Hexagonal TiCo6Al6 from first principles

This crystal was built from TiCo6Ge6 (P6/mmm) by replacing Ge by Al.

How was it computed?
Structure relaxed by PBEsol in the program VASP. Relaxed separately: the machine-learned potential SevenNet-l3i5.

Computing times, on virtual CPUs of a shared server
Method | k-points | One run
PBEsol (VASP) | 8×8×5 | 3.4 min on 8 CPUs
SevenNet-l3i5 | n/a | 1 s on 1 CPU
One run is the wall time to compute the 13-atom cell from scratch, at fixed geometry with those k-points, plus any analysis of its bands, orbitals and charges, which differs between methods.

The density of states is a broadened average over interpolated bands, and can be 20% or more from the value at the Fermi level itself. The spins were started parallel, and another order may lie lower.

Where are the atoms?
{"space_group": "P6/mmm (No. 191)", "abc_angstrom": [4.857, 4.857, 7.952], "angles": [90, 90, 120], "sites": [["Ti", "1a", 0, 0, 0], ["Co", "6i", 0, 0.5, 0.2437], ["Al", "2c", 0.3333, 0.6667, 0], ["Al", "2d", 0.3333, 0.6667, 0.5], ["Al", "2e", 0, 0, 0.3301]]}

What does the calculation predict?
Property | PBEsol | SevenNet-l3i5
Formation energy (eV/atom) | −0.399 | −0.460
Spin moment per atom (μB) | 0.15 | n/a
Volume per atom (Å³) | 12.50 | 12.75
Bulk modulus (GPa) | n/a | 165
Density of states within 0.4 eV of E_F (states/eV per atom) | 1.11 | n/a

It has no band gap in PBEsol, and the states at the Fermi level are mainly Co d.

What is known of its stability?
At 0 K, SevenNet-l3i5 finds a vibration that is very soft or unstable.